Crystal record: Y2RhGa3 (Cm)

This crystal was modelled from Y2PtGa3 (Cm) by replacing Pt by Rh.

How was it computed?
PBEsol: plane-wave DFT, gave the structure
PET-OMAD-S: machine-learned potential, relaxed for itself

Computing times, on virtual CPUs of a shared AMD EPYC server
Method | k-points | One run
PBEsol | 11×11×8 | 2.5 min on 1 CPU
r2SCAN | 11×11×8 | 2 min on 1 CPU
HSE06 | 9×9×7 | 68 s on 8 CPUs
PET-OMAD-S | n/a | under 1 s on 1 CPU
One run is the wall time to compute the 6-atom cell from scratch, at fixed geometry with those k-points, plus any analysis of its bands, orbitals and charges, which differs between methods.

The plasma energy is the unscreened one, from the bands' slopes on the Fermi surface, which was sampled on a fine grid of its own, and not on the k-mesh. It is not the plasmon's energy, which is shifted by transitions between bands. Among metals that have been measured, Drude fits to optical data mostly come within 10% of such values for simple and noble metals. They are up to about 40% lower for transition metals and their compounds, and lower still for strongly correlated ones. The mean over directions is a root mean square. The resistivity is only the part that phonons cause in a perfect, ordered crystal, by the Boltzmann equation with harmonic phonons and no thermal expansion. In tests, half of 74 compounds measured 1.1 to 2 times r2SCAN's value, or 1.2 to 2.1 times PBEsol's, in part from their defects. A quarter measured more, carbides often several times as much, and a few about a third less than was computed. The mean over directions is the inverse of the mean conductivity, and is near a polycrystal's value.

Where are the atoms?
data_Y2RhGa3
_symmetry_space_group_name_H-M 'Cm'
_symmetry_Int_Tables_number 8
_cell_length_a 10.254
_cell_length_b 4.268
_cell_length_c 6.988
_cell_angle_alpha 90
_cell_angle_beta 131.31
_cell_angle_gamma 90
loop_
_atom_site_label
_atom_site_fract_x
_atom_site_fract_y
_atom_site_fract_z
Ga1 0.6244 0 0.7977
Ga2 0.3027 0 0.0064
Ga3 0.2906 0 0.5946
Y1 0.0065 0 0.009
Y2 0.9106 0 0.4051
Rh1 0.6195 0 0.4062

What is known of its stability?
At 0 K, PBEsol finds no imaginary vibration in a supercell of 192 atoms.

What does the calculation predict?
Method | Formation energy (eV/atom) | Volume per atom (Å³) | Resistivity from phonons at 300 K (mean over directions), in μΩ cm | Drude plasma energy (mean over directions), in eV
PBEsol | −0.795 | 19.14 | 46.2 | 3.78
PET-OMAD-S | −0.806 | 19.13 | n/a | n/a

It has no band gap in PBEsol, and the states at the Fermi level are mainly Y d and Ga p. It has none in HSE06 either.